Crystal record: CuCd2GaS4 (I-4)

This crystal was derived from CuHg2GaS4 (I-4) by replacing Hg by Cd.

How was it computed?
Structure relaxed by r2SCAN in our DFT code. Relaxed separately: the hybrid HSE06 (our DFT code) and PBEsol (our DFT code).

Computing times, on virtual CPUs of a shared AMD EPYC server
Method | k-points | One run
r2SCAN (our DFT code) | 7×7×7 | 1.9 min on 1 CPU
PBEsol (our DFT code) | 7×7×7 | 72 s on 1 CPU
MS2 (GPAW) | 7×7×7 | not given
MVS (VASP) | 7×7×7 | not given
HSE06 (our DFT code) | 3×3×3 | 63 s on 1 CPU
HISS (our DFT code) | 3×3×3 | 64 s on 1 CPU
One run is the wall time to compute the 8-atom cell from scratch, at fixed geometry with those k-points, plus any analysis of its bands, orbitals and charges, which differs between methods. Semilocal runs correct the energies, forces and stresses of HSE06 (our DFT code) and HISS (our DFT code) for a coarse k-mesh, and a single run's time leaves them out.

The formation energy's elemental references include the S8 molecule. The HSE06 k-mesh is coarse, which can put its gap about 0.05 eV off.

Where are the atoms?
data_CuCd2GaS4
_symmetry_space_group_name_H-M 'I-4'
_symmetry_Int_Tables_number 82
_cell_length_a 5.622
_cell_length_b 5.622
_cell_length_c 10.995
_cell_angle_alpha 90
_cell_angle_beta 90
_cell_angle_gamma 90
loop_
_atom_site_label
_atom_site_fract_x
_atom_site_fract_y
_atom_site_fract_z
S1 0.2125 0.2519 0.1248
Cu1 0 0 0
Ga1 0 0.5 0.25
Cd1 0 0 0.5
Cd2 0.5 0 0.25

Cd has 4 S at 2.54 to 2.55 Å; Ga has 4 S at 2.30 Å; Cu has 4 S at 2.31 Å.

What does the calculation predict?
Band gap (eV): r2SCAN gives 0.97, HSE06 gives 1.84, PBEsol gives 0.59
Formation energy (eV/atom): r2SCAN gives −0.768, HSE06 gives −0.751, PBEsol gives −0.624
Volume per atom (Å³): r2SCAN gives 21.72, HSE06 gives 22.00, PBEsol gives 21.24
Bulk modulus (GPa): PBEsol gives 73
Harmonic-mean electron mass (m_e): r2SCAN gives 0.142, HSE06 gives 0.171, PBEsol gives 0.096
Harmonic-mean hole mass (m_e): r2SCAN gives 0.45, HSE06 gives 0.47, PBEsol gives 0.29

In r2SCAN the gap is direct; the valence edge is mainly Cu d and S p; the conduction edge is mainly Cd s and S s. The hybrid HISS in our DFT code disagrees on the band gap, giving 2.46 eV.

What is known of its stability?
At 0 K, r2SCAN finds no imaginary vibration at the zone centre.